Relaxed structures: CdB4Sn

The amount of As in CdB4Sn was varied, by putting it in place of one Sn atom in cells of 48 and 24 atoms. In each cell the atoms and the lattice relaxed.

CdB4Sn (Pmmm), relaxed in PBEsol (VASP):
{"group": "Pmmm", "cell": {"a": 3.142, "b": 4.013, "c": 5.439}, "sites": [["B", "2r", 0, 0.5, 0.3312], ["B", "2t", 0.5, 0.5, 0.1644], ["Cd", "1a", 0, 0, 0], ["Sn", "1d", 0.5, 0, 0.5]]}

As substituting for Sn in CdB4Sn (Pmmm), 12.5% As, relaxed in r2SCAN (VASP):
{"group": "Fmmm", "cell": {"a": 10.833, "b": 12.399, "c": 16.875}, "sites": [["As", "4b", 0, 0, 0.5], ["B", "16n", 0.1681, 0, 0.3769], ["B", "16n", 0.1689, 0, 0.1232], ["B", "32p", 0.0817, 0.1242, 0.3777], ["B", "32p", 0.0821, 0.1251, 0.1226], ["B", "32p", 0.1687, 0.2498, 0.1224], ["Cd", "16k", 0.25, 0.1249, 0.25], ["Cd", "16o", 0.2477, 0.1233, 0.5], ["Sn", "4a", 0, 0, 0], ["Sn", "8c", 0, 0.25, 0.25], ["Sn", "8h", 0, 0.2468, 0.5], ["Sn", "8i", 0, 0, 0.2538]]}

As substituting for Sn in CdB4Sn (Pmmm), 12.5% As, relaxed in PBEsol (VASP):
{"group": "Fmmm", "cell": {"a": 10.845, "b": 12.408, "c": 16.351}, "sites": [["As", "4b", 0, 0, 0.5], ["B", "16n", 0.1675, 0, 0.3772], ["B", "16n", 0.1692, 0, 0.1241], ["B", "32p", 0.0822, 0.1243, 0.3773], ["B", "32p", 0.0829, 0.1249, 0.1242], ["B", "32p", 0.1687, 0.2499, 0.1236], ["Cd", "16k", 0.25, 0.1249, 0.25], ["Cd", "16o", 0.2484, 0.1234, 0.5], ["Sn", "4a", 0, 0, 0], ["Sn", "8c", 0, 0.25, 0.25], ["Sn", "8h", 0, 0.2461, 0.5], ["Sn", "8i", 0, 0, 0.2528]]}

As substituting for Sn in CdB4Sn (Pmmm), 25% As, relaxed in r2SCAN (VASP):
{"group": "Fmmm", "cell": {"a": 8.443, "b": 10.746, "c": 12.42}, "sites": [["As", "4b", 0, 0, 0.5], ["B", "16k", 0.25, 0.1673, 0.25], ["B", "16o", 0.2485, 0.1663, 0.5], ["B", "32p", 0.2475, 0.0833, 0.3756], ["Cd", "16m", 0, 0.2477, 0.3761], ["Sn", "4a", 0, 0, 0], ["Sn", "8i", 0, 0, 0.2535]]}

As substituting for Sn in CdB4Sn (Pmmm), 25% As, relaxed in PBEsol (VASP):
{"group": "Fmmm", "cell": {"a": 7.978, "b": 10.776, "c": 12.576}, "sites": [["As", "4b", 0, 0, 0.5], ["B", "16k", 0.25, 0.1669, 0.25], ["B", "16o", 0.2479, 0.1657, 0.5], ["B", "32p", 0.2479, 0.0841, 0.3757], ["Cd", "16m", 0, 0.2483, 0.376], ["Sn", "4a", 0, 0, 0], ["Sn", "8i", 0, 0, 0.2543]]}
